Crystal record: MgHfYAg (P4mm)

MgHfYAg was modelled from MgHfZrAg (P4mm) by replacing Zr by Y.

VASP relaxed the cell in r2SCAN, with PBE PAW potentials (Mg, Y_sv, Ag, Hf_pv), a 450 eV cutoff, Gaussian smearing of 0.1 eV. That geometry also served for the hybrid HSE06 (our DFT code). A copy was also relaxed with PBEsol (VASP) and the machine-learned potential PET-MAD-S 1.6.

Computing times, on virtual CPUs of a shared AMD EPYC server
Method | k-points | One run
r2SCAN (VASP) | 11×11×4 | not given
PBEsol (VASP) | 11×11×4 | not given
TM (VASP) | 11×11×4 | not given
revTPSS (VASP) | 11×11×4 | not given
HSE06 (our DFT code) | 9×9×3 | 96 s on 2 CPUs
PET-MAD-S 1.6 | n/a | under 1 s on 1 CPU
One run is the wall time to compute the 4-atom cell from scratch, at fixed geometry with those k-points, plus any analysis of its bands, orbitals and charges, which differs between methods.

Optical values are for the mean permittivity over polarisations, from direct transitions, broadened by 0.1 eV or more, and lack excitons, local fields and phonons. They have a k-mesh of their own (28×28×10), which can leave them a few per cent off. Free electrons have Gaussian fillings of 0.2 eV here, and an assumed damping of 0.1 eV. In tests on known metals, the reflectance of orange or red light was typically 5 points off, but up to 30 in coloured ones such as copper and gold. In tests on known crystals, the index and extinction at 193 nm were typically 0.1 off, and at times 0.6. HSE06 tends to make a metal's bands too wide and its moments too large, so a GGA is often nearer to measurement. The density of states is a broadened average over interpolated bands, and can be 20% or more from the value at the Fermi level itself.

{"space_group": "P4mm (No. 99)", "abc_angstrom": [3.28, 3.28, 8.558], "angles": [90, 90, 90], "sites": [["Mg", "1a", 0, 0, 0.0162], ["Y", "1b", 0.5, 0.5, 0.7068], ["Ag", "1b", 0.5, 0.5, 0.2187], ["Hf", "1a", 0, 0, 0.436]]}

At 0 K, PBEsol finds no imaginary vibration at the zone centre.

Property | Method and value
Formation energy (eV/atom) | r2SCAN gives −0.026, PBEsol gives −0.059, PET-MAD-S 1.6 gives −0.044
Volume per atom (Å³) | r2SCAN gives 23.02, PBEsol gives 22.30, PET-MAD-S 1.6 gives 22.93
Reflectance at 589 nm (%) | r2SCAN gives 59.7, PBEsol gives 60.6
Refractive index at 589 nm | r2SCAN gives 2.65, PBEsol gives 2.75
Extinction coefficient at 193 nm | r2SCAN gives 1.66, PBEsol gives 1.69
Bulk modulus (GPa) | PET-MAD-S 1.6 gives 56
Density of states at E_F (states/eV per atom) | r2SCAN gives 1.06, HSE06 gives 0.79, PBEsol gives 1.03

It has no band gap in r2SCAN, and the states at the Fermi level are mainly Hf d and Y d. It has none in HSE06 either.